AgZnTe2 (Aem2)

This crystal was built from AgZnTe2 (I-42d) by rearranging the Zn and Ag atoms into a pattern of space group Aem2.

Structure relaxed by PBEsol in the program VASP. Relaxed separately: the machine-learned potential PET-OMAD-S.

Computing times, on virtual CPUs of a shared AMD EPYC server
Method | k-points | One run
PBEsol (VASP) | 5×5×4 | 3.3 min on 6 CPUs
r2SCAN (VASP) | 5×5×4 | 5.9 min on 16 CPUs
PET-OMAD-S | n/a | under 1 s on 1 CPU
One run is the wall time to compute the 16-atom cell from scratch, at fixed geometry with those k-points, plus any analysis of its bands, orbitals and charges, which differs between methods.

The density of states is a broadened average over interpolated bands, and can be 20% or more from the value at the Fermi level itself.

data_AgZnTe2
_symmetry_space_group_name_H-M 'Aem2'
_symmetry_Int_Tables_number 39
_cell_length_a 8.757
_cell_length_b 8.622
_cell_length_c 12.208
_cell_angle_alpha 90
_cell_angle_beta 90
_cell_angle_gamma 90
loop_
_atom_site_label
_atom_site_fract_x
_atom_site_fract_y
_atom_site_fract_z
Zn1 0.2451 0.25 0.7496
Zn2 0 0 0.4969
Ag1 0.5 0 0.001
Ag2 0.2453 0.25 0.2487
Te1 0.2456 0.0058 0.8758
Te2 0.5062 0.25 0.1321
Te3 0.0059 0.25 0.6202

At 0 K, PET-OMAD-S finds no imaginary vibration at the zone centre. In PBEsol another ordering, of space group Cm, lies 10 meV/atom lower.

Property | Method and value
Formation energy (eV/atom) | PBEsol gives −0.122, PET-OMAD-S gives −0.108
Volume per atom (Å³) | PBEsol gives 28.81, PET-OMAD-S gives 28.96
Bulk modulus (GPa) | PET-OMAD-S gives 50
Density of states within 0.4 eV of E_F (states/eV per atom) | PBEsol gives 0.57

It has no band gap in PBEsol, and the states at the Fermi level are mainly Te p and Ag d.